Computed properties of Ca2Pd6Sn (P-3m1)

The starting structure is a calculated one from the Alexandria database (agm003488882).

Our DFT code relaxed the cell in r2SCAN, with our DFT code's soft PAW datasets, plane waves to 500 eV, Gaussian smearing of 0.1 eV. That geometry also served for the hybrid HSE06 (our DFT code). A copy was also relaxed with PBEsol (our DFT code) and r2SCAN+D3(BJ)+SOC (our DFT code).

Computing times, on virtual CPUs of a shared AMD EPYC server
Method | k-points | One run
r2SCAN (our DFT code) | 6×6×5 | 46 s on 1 CPU
r2SCAN (VASP) | 6×6×5 | not given
PBEsol (our DFT code) | 6×6×5 | 28 s on 1 CPU
TM (VASP) | 6×6×5 | not given
r2SCAN+D3(BJ)+SOC (our DFT code) | 6×6×5 | 53 s on 2 CPUs
HSE06 (our DFT code) | 6×6×5 | 82 s on 6 CPUs
One run is the wall time to compute the 9-atom cell from scratch, at fixed geometry with those k-points, plus any analysis of its bands, orbitals and charges, which differs between methods.

HSE06 tends to make a metal's bands too wide and its moments too large, so a GGA is often nearer to measurement. The density of states is a broadened average over interpolated bands, and can be 20% or more from the value at the Fermi level itself.

Trigonal, P-3m1 (No. 164), with a = 5.724 Å, c = 6.010 Å
Ca 2d (1/3, 2/3, 0.169)
Pd 6i (0.3492, 0.1746, 0.321)
Sn 1a (0, 0, 0)

At 0 K, PBEsol finds no imaginary vibration at the zone centre.

Formation energy (eV/atom): r2SCAN gives −0.617, PBEsol gives −0.570, r2SCAN+D3(BJ)+SOC gives −0.608
Volume per atom (Å³): r2SCAN gives 18.95, PBEsol gives 18.50, r2SCAN+D3(BJ)+SOC gives 18.57
Bulk modulus (GPa): PBEsol gives 112
Density of states at E_F (states/eV per atom): r2SCAN gives 0.36, HSE06 gives 0.29, PBEsol gives 0.41, r2SCAN+D3(BJ)+SOC gives 0.36
Shear modulus (GPa): PBEsol gives 23
Debye temperature from elasticity (K): PBEsol gives 211
Highest phonon at Γ (cm⁻¹): PBEsol gives 255

It has no band gap in r2SCAN. It has none in HSE06 either.